Computed properties of CaScS2 (P63/mmc)

CaScS2 was modelled from CaYS2 (P63/mmc) by replacing Y by Sc.

Method
Our DFT code relaxed the cell in r2SCAN, with our DFT code's soft PAW datasets, plane waves to 500 eV, Gaussian smearing of 0.1 eV. A copy was also relaxed with PBEsol (our DFT code).

Computing times, on virtual CPUs of a shared AMD EPYC server
Method | k-points | One run
r2SCAN (our DFT code) | 11×11×3 | 33 s on 1 CPU
PBEsol (our DFT code) | 11×11×3 | 17 s on 1 CPU
mBEEF (VASP) | 11×11×3 | not given
MS2 (GPAW) | 11×11×3 | not given
HSE06 (our DFT code) | 9×9×3 | 38 s on 4 CPUs
One run is the wall time to compute the 8-atom cell from scratch, at fixed geometry with those k-points, plus any analysis of its bands, orbitals and charges, which differs between methods.

The formation energy's elemental references include the S8 molecule. The resistivity is only the part that phonons cause in a perfect, ordered crystal, by the Boltzmann equation with harmonic phonons and no thermal expansion. In tests, half of 74 compounds measured 1.1 to 2 times r2SCAN's value, or 1.2 to 2.1 times PBEsol's, in part from their defects. A quarter measured more, carbides often several times as much, and a few about a third less than was computed. The mean over directions is the inverse of the mean conductivity, and is near a polycrystal's value.

Structure
{"space_group": "P63/mmc (No. 194)", "abc_angstrom": [3.777, 3.777, 12.995], "angles": [90, 90, 120], "sites": [["S", "4f", 0.6667, 0.3333, 0.1133], ["Ca", "2c", 0.3333, 0.6667, 0.25], ["Sc", "2a", 0, 0, 0]]}

Stability
At 0 K, r2SCAN finds no imaginary vibration in a supercell of 256 atoms.

Properties
Property | r2SCAN | PBEsol
Formation energy (eV/atom) | −2.225 | −2.051
Volume per atom (Å³) | 20.07 | 19.35
Resistivity from phonons at 300 K (mean over directions), in μΩ cm | 30.1 | 27.2
Bulk modulus (GPa) | n/a | 82

It has no band gap in r2SCAN, and the states at the Fermi level are mainly Sc d. It has none in HSE06 either.